Mg2In (I4/mmm)

The starting structure is a calculated one from the Alexandria database (agm003161176).

How was it computed?
The geometry is from r2SCAN (our DFT code, 500 eV cutoff) under symmetry constraints. Values from PBEsol (our DFT code) follow a separate relaxation.

Computing times, on virtual CPUs of a shared Intel Xeon server
Method | k-points | One run
r2SCAN (our DFT code) | 11×11×11 | 46 s on 1 CPU
PBEsol (our DFT code) | 11×11×11 | 19 s on 1 CPU
OFR2 (VASP) | 11×11×11 | not given
rSCAN (VASP) | 11×11×11 | not given
HSE06 (our DFT code) | 9×9×9 | 47 s on 4 CPUs
One run is the wall time to compute the 3-atom cell from scratch, at fixed geometry with those k-points, plus any analysis of its bands, orbitals and charges, which differs between methods.

The plasma energy is the unscreened one, from the bands' slopes on the Fermi surface, which was sampled on a fine grid of its own, and not on the k-mesh. It is not the plasmon's energy, which is shifted by transitions between bands. Among metals that have been measured, Drude fits to optical data mostly come within 10% of such values for simple and noble metals. They are up to about 40% lower for transition metals and their compounds, and lower still for strongly correlated ones. The mean over directions is a root mean square. The resistivity is only the part that phonons cause in a perfect, ordered crystal, by the Boltzmann equation with harmonic phonons and no thermal expansion. In tests, half of 74 compounds measured 1.1 to 2 times r2SCAN's value, or 1.2 to 2.1 times PBEsol's, in part from their defects. A quarter measured more, carbides often several times as much, and a few about a third less than was computed. The mean over directions is the inverse of the mean conductivity, and is near a polycrystal's value.

Where are the atoms?
The crystal is tetragonal (I4/mmm). Its primitive cell in extended XYZ format, in Å:
3
Lattice="0 -3.1978 0 -3.1978 0 0 1.5989 -1.5989 -6.6849" pbc="T T T"
Mg -1.599 -1.599 -2.21
Mg 0 -3.198 -4.475
In 0 0 0

What does the calculation predict?
Formation energy (eV/atom): r2SCAN gives −0.076, PBEsol gives −0.072
Volume per atom (Å³): r2SCAN gives 22.79, PBEsol gives 22.60
Resistivity from phonons at 300 K (mean over directions), in μΩ cm: r2SCAN gives 5.2, PBEsol gives 5.1
Drude plasma energy (mean over directions), in eV: r2SCAN gives 8.68, PBEsol gives 8.77

It has no band gap in r2SCAN, and the states at the Fermi level are mainly In p, Mg s and Mg p. It has none in HSE06 either.

What is known of its stability?
At 0 K, r2SCAN finds no imaginary vibration in a supercell of 192 atoms.